Relaxed structures: CaMgSb

In CaMgSb, every Ca atom was replaced by Sr or Eu. Each began in the structure of CaMgSb, and the atoms and the lattice relaxed within its symmetry.

CaMgSb (I4/mmm), relaxed in PBEsol (VASP):
{"group": "I4/mmm", "cell": {"a": 4.42, "c": 16.014}, "sites": [["Ca", "4e", 0, 0, 0.1684], ["Mg", "4c", 0, 0.5, 0], ["Sb", "4e", 0, 0, 0.3674]]}

CaMgSb (I4/mmm), relaxed in LDA (SIESTA):
{"group": "I4/mmm", "cell": {"a": 4.374, "c": 15.844}, "sites": [["Ca", "4e", 0, 0, 0.168], ["Mg", "4c", 0, 0.5, 0], ["Sb", "4e", 0, 0, 0.3658]]}

SrMgSb (I4/mmm), relaxed in PBEsol (VASP):
{"group": "I4/mmm", "cell": {"a": 4.562, "c": 16.633}, "sites": [["Mg", "4c", 0, 0.5, 0], ["Sb", "4e", 0, 0, 0.3737], ["Sr", "4e", 0, 0, 0.1682]]}

SrMgSb (I4/mmm), relaxed in BEEF-vdW (VASP):
{"group": "I4/mmm", "cell": {"a": 4.64, "c": 16.908}, "sites": [["Mg", "4c", 0, 0.5, 0], ["Sb", "4e", 0, 0, 0.3731], ["Sr", "4e", 0, 0, 0.1664]]}

SrMgSb (I4/mmm), relaxed in LDA (SIESTA):
{"group": "I4/mmm", "cell": {"a": 4.52, "c": 16.461}, "sites": [["Mg", "4c", 0, 0.5, 0], ["Sb", "4e", 0, 0, 0.3719], ["Sr", "4e", 0, 0, 0.1683]]}

EuMgSb (I4/mmm), spin-polarized, relaxed in r2SCAN (VASP):
{"group": "I4/mmm", "cell": {"a": 4.513, "c": 16.378}, "sites": [["Eu", "4e", 0, 0, 0.1675], ["Mg", "4c", 0, 0.5, 0], ["Sb", "4e", 0, 0, 0.3701]]}

SrMgSb (I4/mmm), held on the lattice of CaMgSb, relaxed in PBEsol (VASP):
{"group": "I4/mmm", "cell": {"a": 4.42, "c": 16.014}, "sites": [["Mg", "4c", 0, 0.5, 0], ["Sb", "4e", 0, 0, 0.3735], ["Sr", "4e", 0, 0, 0.1696]]}

SrMgSb (I4/mmm), held on the lattice of CaMgSb, relaxed in BEEF-vdW (VASP):
{"group": "I4/mmm", "cell": {"a": 4.494, "c": 16.263}, "sites": [["Mg", "4c", 0, 0.5, 0], ["Sb", "4e", 0, 0, 0.373], ["Sr", "4e", 0, 0, 0.168]]}
